Relaxed structures: FeNi5B6

In FeNi5B6, one B atom in 18 (site 1 of 4) was replaced by O or Al. All runs used one cell of 36 atoms, in which the atoms and the lattice relaxed.

FeNi5B6 (Amm2), spin-polarized, relaxed in r2SCAN:
{"group": "Amm2", "cell": {"a": 8.913, "b": 2.912, "c": 7.313}, "sites": [["B", "2a", 0, 0, 0.4297], ["B", "2b", 0.5, 0, 0.5682], ["B", "4c", 0.1654, 0, 0.5688], ["B", "4c", 0.3346, 0, 0.4323], ["Fe", "2a", 0, 0, 0.1432], ["Ni", "2b", 0.5, 0, 0.8521], ["Ni", "4c", 0.17, 0, 0.8558], ["Ni", "4c", 0.3319, 0, 0.1465]]}

FeNi5B6 (Amm2), spin-polarized, relaxed in PBEsol:
{"group": "Amm2", "cell": {"a": 8.955, "b": 2.871, "c": 7.283}, "sites": [["B", "2a", 0, 0, 0.4271], ["B", "2b", 0.5, 0, 0.5694], ["B", "4c", 0.1647, 0, 0.5697], ["B", "4c", 0.3344, 0, 0.4327], ["Fe", "2a", 0, 0, 0.1403], ["Ni", "2b", 0.5, 0, 0.8529], ["Ni", "4c", 0.1689, 0, 0.8553], ["Ni", "4c", 0.3323, 0, 0.1474]]}

O substituting for B (site 1 of 4) in FeNi5B6 (Amm2), 1 in 18, spin-polarized, relaxed in r2SCAN:
36
Lattice="0.0044 4.466 3.7019 -0.0044 4.466 -3.7019 -8.785 0 -0.0109" pbc="T T T"
Ni -7.318 4.466 -2.587
Ni -4.378 4.466 -2.578
Ni -1.496 4.466 -2.629
Ni -5.859 2.722 -1.225
Ni -5.859 6.21 -1.225
Ni -2.915 3.021 -1.045
Fe -0.018 3 -1.039
Ni -2.915 5.911 -1.045
Fe -0.018 5.932 -1.039
B -7.347 1.48 -0.525
B -4.382 1.474 -0.515
B -1.45 1.488 -0.516
B -7.226 4.466 -0.521
B -4.517 4.466 -0.494
B -1.45 7.444 -0.516
B -7.347 7.452 -0.525
B -4.382 7.458 -0.515
B -1.45 4.466 -0.446
O -5.862 4.466 0.083
B -5.853 1.506 0.507
B -2.913 1.472 0.511
B -0.017 1.465 0.537
B -8.716 4.466 0.527
B -2.994 4.466 0.525
B -5.853 7.426 0.507
B -2.913 7.46 0.511
B -0.017 7.467 0.537
Ni -7.451 2.877 1.067
Ni -4.212 2.889 1.098
Ni -1.491 2.961 1.09
Ni -4.212 6.043 1.098
Ni -1.491 5.971 1.09
Ni -7.451 6.055 1.067
Fe -8.763 4.466 2.643
Ni -2.935 4.466 2.64
Ni -5.874 4.466 2.761

O substituting for B (site 1 of 4) in FeNi5B6 (Amm2), 1 in 18, spin-polarized, relaxed in PBEsol:
36
Lattice="-0.0005 4.3824 3.6796 0.0005 4.3824 -3.6796 -8.8506 0 0.0006" pbc="T T T"
Ni -7.363 4.382 -2.576
Ni -4.412 4.382 -2.564
Ni -1.496 4.382 -2.607
Ni -5.871 2.686 -1.218
Ni -5.871 6.078 -1.218
Ni -2.935 2.954 -1.048
Fe -0.014 2.972 -0.997
Ni -2.935 5.81 -1.048
Fe -0.014 5.793 -0.997
B -4.406 1.439 -0.515
B -7.401 1.463 -0.512
B -1.448 1.466 -0.513
B -7.324 4.382 -0.532
B -4.586 4.382 -0.475
B -1.47 4.382 -0.455
B -7.401 7.302 -0.512
B -4.406 7.326 -0.515
B -1.448 7.299 -0.513
O -5.98 4.382 0.091
B -2.934 1.446 0.51
B -0.01 1.439 0.545
B -5.888 1.476 0.494
B -3.019 4.382 0.511
B -5.888 7.289 0.494
B -2.934 7.318 0.51
B -0.01 7.326 0.545
B -8.805 4.382 0.581
Ni -7.505 2.83 1.091
Ni -4.258 2.858 1.082
Ni -1.485 2.902 1.093
Ni -7.505 5.935 1.091
Ni -4.258 5.907 1.082
Ni -1.485 5.863 1.093
Ni -2.94 4.382 2.624
Fe -8.841 4.382 2.673
Ni -5.912 4.382 2.716

Al substituting for B (site 1 of 4) in FeNi5B6 (Amm2), 1 in 18, spin-polarized, relaxed in r2SCAN:
36
Lattice="0.0009 4.3526 3.7097 -0.0009 4.3526 -3.7097 -9.1109 0 -0.0024" pbc="T T T"
Ni -1.549 4.353 -2.667
Ni -7.604 4.353 -2.629
Ni -4.533 4.353 -2.607
Ni -6.106 2.832 -1.152
Ni -6.106 5.873 -1.152
Ni -2.952 2.913 -1.096
Fe -0.061 2.905 -1.076
Ni -2.952 5.792 -1.096
Fe -0.061 5.801 -1.076
B -7.75 4.353 -0.607
B -4.393 4.353 -0.614
B -1.507 1.432 -0.523
B -7.629 1.459 -0.503
B -4.544 1.468 -0.49
B -1.506 4.353 -0.507
B -7.629 7.246 -0.503
B -4.544 7.237 -0.49
B -1.507 7.273 -0.523
B -3.02 1.43 0.477
B -0.032 1.429 0.497
B -6.062 1.537 0.514
B -3.016 4.353 0.505
B -0.031 4.353 0.514
B -6.062 7.168 0.514
B -3.02 7.275 0.477
B -0.032 7.276 0.497
Al -6.05 4.353 0.644
Ni -4.377 2.847 1.119
Ni -7.723 2.853 1.068
Ni -1.546 2.896 1.063
Ni -1.546 5.809 1.063
Ni -7.723 5.853 1.068
Ni -4.377 5.858 1.119
Ni -3.013 4.353 2.634
Fe -0.006 4.353 2.653
Ni -6.093 4.353 2.849

Al substituting for B (site 1 of 4) in FeNi5B6 (Amm2), 1 in 18, spin-polarized, relaxed in PBEsol:
36
Lattice="0.0002 4.2736 3.6979 -0.0002 4.2736 -3.6979 -9.1791 0 -0.0006" pbc="T T T"
Ni -7.673 4.274 -2.618
Ni -4.57 4.274 -2.608
Ni -1.549 4.274 -2.646
Ni -6.139 2.78 -1.168
Ni -6.139 5.767 -1.168
Ni -2.982 2.858 -1.097
Ni -2.982 5.689 -1.097
Fe -0.062 2.85 -1.047
Fe -0.062 5.697 -1.047
B -7.814 4.274 -0.602
B -4.433 4.274 -0.61
B -7.697 1.441 -0.513
B -4.577 1.444 -0.501
B -1.511 1.405 -0.526
B -1.512 4.274 -0.515
B -7.697 7.106 -0.513
B -4.577 7.104 -0.501
B -1.511 7.142 -0.526
B -3.039 1.399 0.476
B -0.035 1.402 0.516
B -6.108 1.525 0.504
B -3.032 4.274 0.499
B -0.037 4.274 0.533
B -6.108 7.022 0.504
B -3.039 7.148 0.476
B -0.035 7.145 0.516
Al -6.098 4.274 0.645
Ni -7.791 2.803 1.07
Ni -4.4 2.801 1.106
Ni -1.547 2.845 1.067
Ni -7.791 5.744 1.07
Ni -4.4 5.746 1.106
Ni -1.547 5.702 1.067
Ni -3.038 4.274 2.623
Fe -0.009 4.274 2.667
Ni -6.145 4.274 2.849
